Tetragonal Ru4Co3NiAl8 from first principles

Ru4Co3NiAl8 was derived from FeCoAl2 (P4/mmm) by replacing Fe by Ru, then replacing 25% of the Co by Ni in an ordered pattern.

How was it computed?
The geometry is from r2SCAN (VASP, 450 eV cutoff) under symmetry constraints. Single-point runs followed with r2SCAN-L (VASP). Values from PBEsol (VASP) and the machine-learned potential PET-OMat-S follow a separate relaxation.

Computing times, on virtual CPUs of a shared AMD EPYC server
Method | k-points | One run
r2SCAN (VASP) | 7×7×7 | 3.7 min on 12 CPUs
PBEsol (VASP) | 7×7×7 | 2.2 min on 6 CPUs
r2SCAN-L (VASP) | 7×7×7 | 4.7 min on 4 CPUs
PET-OMat-S | n/a | under 1 s on 1 CPU
One run is the wall time to compute the 16-atom cell from scratch, at fixed geometry with those k-points, plus any analysis of its bands, orbitals and charges, which differs between methods.

The properties listed below are for a state with no moment on Co or Ni. r2SCAN-L is an orbital-free form of r2SCAN, which takes the density's Laplacian in place of the kinetic energy density. The density of states is a broadened average over interpolated bands, and can be 20% or more from the value at the Fermi level itself.

Where are the atoms?
Tetragonal, I4/mmm (No. 139), with a = 8.178 Å, c = 5.931 Å
Al 16n (0, 0.253, 0.247)
Ru 8h (0.252, 0.252, 0)
Ni 2b (0, 0, 1/2)
Co 4c (0, 1/2, 0), 2a (0, 0, 0)

What is known of its stability?
At 0 K, PET-OMat-S finds no imaginary vibration at the zone centre. Its r2SCAN energy of mixing from RuCoAl2 and RuNiAl2 in the P4/mmm structure is −5 meV/atom.

What does the calculation predict?
Formation energy (eV/atom): r2SCAN gives −0.698, PBEsol gives −0.665, PET-OMat-S gives −0.659
Volume per atom (Å³): r2SCAN gives 12.40, PBEsol gives 12.35, PET-OMat-S gives 12.71
Bulk modulus (GPa): PET-OMat-S gives 184
Density of states within 0.4 eV of E_F (states/eV per atom): r2SCAN gives 0.43, PBEsol gives 0.57, r2SCAN-L gives 0.49

It has no band gap in r2SCAN, and the states at the Fermi level are mainly Co d and Ru d.